Crystal record: FeAu3 (I4/mmm)

FeAu3 was derived from FePd3 (I4/mmm) by replacing Pd by Au.

Structure relaxed by r2SCAN in our DFT code. Relaxed separately: the hybrid HSE06 (our DFT code) and PBEsol (our DFT code).

Computing times, on virtual CPUs of a shared AMD EPYC server
Method | k-points | One run
r2SCAN (our DFT code) | 13×13×13 | 99 s on 1 CPU
r2SCAN (VASP) | 13×13×13 | not given
PBEsol (our DFT code) | 13×13×13 | 69 s on 1 CPU
r2SCAN (our DFT code, second run) | 13×13×13 | 1.7 min on 2 CPUs
OFR2 (VASP) | 13×13×13 | not given
HSE06 (our DFT code) | 11×11×11 | 32 s on 16 CPUs
HISS (our DFT code) | 11×11×11 | 38 s on 16 CPUs
PBEsol+DMFT (w2dynamics) | 14×14×14 | not given
One run is the wall time to compute the 4-atom cell from scratch, at fixed geometry with those k-points, plus any analysis of its bands, orbitals and charges, which differs between methods. DMFT's k-points and times are for primitive cells, which can have fewer atoms, and one run covers its bands and all the iterations of its loop.

HSE06 tends to make a metal's bands too wide and its moments too large, so a GGA is often nearer to measurement. Bulk FeAu3 was computed with parallel spins. At its relaxed geometry under PBEsol, the lower of two antiparallel starts ends about 45 meV per magnetic atom higher, and no other order was tried.

Property | Method and value
Formation energy (eV/atom) | r2SCAN gives 0.083, HSE06 gives −0.073, PBEsol gives 0.136
Spin moment per atom (μB) | r2SCAN gives 0.86, HSE06 gives 0.89, PBEsol gives 0.78
Volume per atom (Å³) | r2SCAN gives 16.48, HSE06 gives 16.78, PBEsol gives 15.88
Bulk modulus (GPa) | PBEsol gives 172

It has no band gap in r2SCAN. It has none in HSE06 or HISS either. Dynamical mean-field theory (PBEsol+DMFT in w2dynamics; U = 6.6 eV and J = 0.82 eV on Fe d) describes the paramagnet at 600 K. Such results depend on U and J. The paramagnet is a bad metal, in which d electrons of Fe scatter too strongly to form quasiparticles, so it has no mass enhancement. It has unscreened d moments of up to 2.8 μB.

The measured saturation moment per atom is 0.725 μB (quoted by Muñoz et al., 2013; on samples of about this composition whose sites are disordered; it includes the orbital moment), while r2SCAN gives 0.86 μB. The measured ordered moment of Fe is 3 μB (Wilhelm et al., 2008; on samples of about this composition whose sites are disordered; it includes the orbital moment), while r2SCAN gives 3.44 μB.

At 0 K, r2SCAN finds no imaginary vibration at the zone centre, though the machine-learned potential SevenNet-l3i5 finds a vibration that is very soft or unstable. In r2SCAN it is unstable against its elements.

The crystal is tetragonal (I4/mmm). Its primitive cell in POSCAR format:
FeAu3
1.0
-2.0011 2.0011 4.1165
2.0011 -2.0011 4.1165
2.0011 2.0011 -4.1165
Fe Au
1 3
Direct
0 0 0
0.5 0.5 0
0.75 0.25 0.5
0.25 0.75 0.5